Computed properties of Mg3HgTe4 (Cmmm)

This crystal was built from Mg3HgS4 (Cmmm; itself made from Mg3ZnO4 by substitution) by replacing S by Te.

We optimised the atoms and lattice with plane-wave r2SCAN in VASP, keeping the symmetry. We then ran rMGGAC (VASP) on the result. For comparison we relaxed it with PBEsol (VASP) and the machine-learned potential SevenNet-l3i5.

Computing times, on virtual CPUs of a shared Intel Xeon server
Method | k-points | One run
r2SCAN (VASP) | 6×6×10 | not given
r2SCAN (GPAW) | 6×6×10 | 4.7 min on 8 CPUs
PBEsol (VASP) | 6×6×10 | not given
SCAN (VASP) | 6×6×10 | not given
rMGGAC (VASP) | 6×6×10 | not given
SevenNet-l3i5 | n/a | under 1 s on 1 CPU
One run is the wall time to compute the 8-atom cell from scratch, at fixed geometry with those k-points, plus any analysis of its bands, orbitals and charges, which differs between methods.

Spin-orbit coupling is left out of the properties listed below, though the crystal holds Hg and Te. rMGGAC is the meta-GGA MGGAC with a revised correlation, which also depends on the kinetic energy density. The density of states is a broadened average over interpolated bands, and can be 20% or more from the value at the Fermi level itself.

The crystal is orthorhombic (Cmmm). Its primitive cell in extended XYZ format, in Å:
8
Lattice="4.2253 -6.0861 0 4.2253 6.0861 0 0 0 4.2341" pbc="T T T"
Mg 4.225 0 0
Mg 2.113 3.043 2.117
Mg 2.113 -3.043 2.117
Te 4.225 2.864 0
Te 6.371 0 2.117
Te 2.08 0 2.117
Te 4.225 -2.864 0
Hg 0 0 0

Property | Method and value
Band gap (eV) | r2SCAN gives 0.00, PBEsol gives 0.00, rMGGAC gives 0.12
Formation energy (eV/atom) | r2SCAN gives −0.701, PBEsol gives −0.586, SevenNet-l3i5 gives −0.578
Volume per atom (Å³) | r2SCAN gives 27.22, PBEsol gives 26.45, SevenNet-l3i5 gives 27.68
Bulk modulus (GPa) | SevenNet-l3i5 gives 47
Density of states at E_F (states/eV per atom) | r2SCAN gives 0.22, PBEsol gives 0.32

It has no band gap in r2SCAN, and the states at the Fermi level are mainly Te p.

At 0 K, SevenNet-l3i5 finds no imaginary vibration in a supercell of 16 atoms.